Orthorhombic TiSnSe4 from first principles

The starting structure is that of SnS2 (Fd-3m), with half of the Sn replaced by Ti and S replaced by Se in one ordered arrangement.

VASP relaxed the cell in PBEsol, with PBE PAW potentials (Ti_sv, Se, Sn_d), a 450 eV cutoff, Gaussian smearing of 0.1 eV. A copy was also relaxed with the machine-learned potential PET-OMAD-S.

Computing times, on virtual CPUs of a shared server
Method | k-points | One run
PBEsol (VASP) | 6×6×6 | 3.1 min on 4 CPUs
PET-OMAD-S | n/a | under 1 s on 1 CPU
One run is the wall time to compute the 12-atom cell from scratch, at fixed geometry with those k-points, plus any analysis of its bands, orbitals and charges, which differs between methods.

The density of states is a broadened average over interpolated bands, and can be 20% or more from the value at the Fermi level itself.

data_TiSnSe4
_symmetry_space_group_name_H-M 'Imma'
_symmetry_Int_Tables_number 74
_cell_length_a 7.015
_cell_length_b 7.702
_cell_length_c 10.744
_cell_angle_alpha 90
_cell_angle_beta 90
_cell_angle_gamma 90
loop_
_atom_site_label
_atom_site_fract_x
_atom_site_fract_y
_atom_site_fract_z
Ti1 0.25 0.25 0.25
Se1 0 0.0103 0.2435
Se2 0.2284 0.25 0.0108
Sn1 0 0 0.5

At 0 K, PET-OMAD-S finds it unstable, with imaginary vibration at the zone centre (down to 28i cm⁻¹).

Formation energy (eV/atom): PBEsol gives −0.683, PET-OMAD-S gives −0.690
Volume per atom (Å³): PBEsol gives 24.19, PET-OMAD-S gives 23.92
Bulk modulus (GPa): PET-OMAD-S gives 36
Density of states within 0.4 eV of E_F (states/eV per atom): PBEsol gives 0.38

It has no band gap in PBEsol, and the states at the Fermi level are mainly Se p and Ti d.